Monoclinic Cd4TeSSe2 from first principles

This crystal was modelled from Cd2SSe (C2/m; itself made from CdSe by substitution) by making a 1 + 1 superlattice of S and Te (100) planes (on the ordered crystal's own axes).

How was it computed?
PBE: plane-wave DFT (GPAW), gave the structure
PET-OMat-S: machine-learned potential, relaxed for itself
LAK: meta-GGA DFT (VASP), at the PBE geometry

Computing times, on virtual CPUs of a shared server
Method | k-points | One run
PBE (GPAW) | 9×9×5 | 3.1 min on 6 CPUs
LAK (VASP) | 9×9×5 | not given
PET-OMat-S | n/a | under 1 s on 1 CPU
One run is the wall time to compute the 8-atom cell from scratch, at fixed geometry with those k-points, plus any analysis of its bands, orbitals and charges, which differs between methods.

The density of states is a broadened average over interpolated bands, and can be 20% or more from the value at the Fermi level itself. The formation energy's elemental references include the S8 molecule.

Where are the atoms?
data_Cd4TeSSe2
_symmetry_space_group_name_H-M 'Cm'
_symmetry_Int_Tables_number 8
_cell_length_a 13.582
_cell_length_b 4.035
_cell_length_c 7.21
_cell_angle_alpha 90
_cell_angle_beta 99.73
_cell_angle_gamma 90
loop_
_atom_site_label
_atom_site_fract_x
_atom_site_fract_y
_atom_site_fract_z
Te1 0.3764 0 0.1336
S1 0.6188 0 0.833
Se1 0.8723 0 0.6479
Se2 0.1239 0 0.3549
Cd1 0.0174 0 0.9846
Cd2 0.4967 0 0.5134
Cd3 0.7516 0 0.2856
Cd4 0.2429 0 0.747

What is known of its stability?
At 0 K, PET-OMat-S finds it unstable against strain.

What does the calculation predict?
Property | Method and value
Formation energy (eV/atom) | PBE gives −0.422, PET-OMat-S gives −0.422
Volume per atom (Å³) | PBE gives 24.34, PET-OMat-S gives 24.58
Density of states within 0.4 eV of E_F (states/eV per atom) | PBE gives 0.15, LAK gives 0.08

It has no band gap in PBE, and the states at the Fermi level are mainly Te p and Cd s.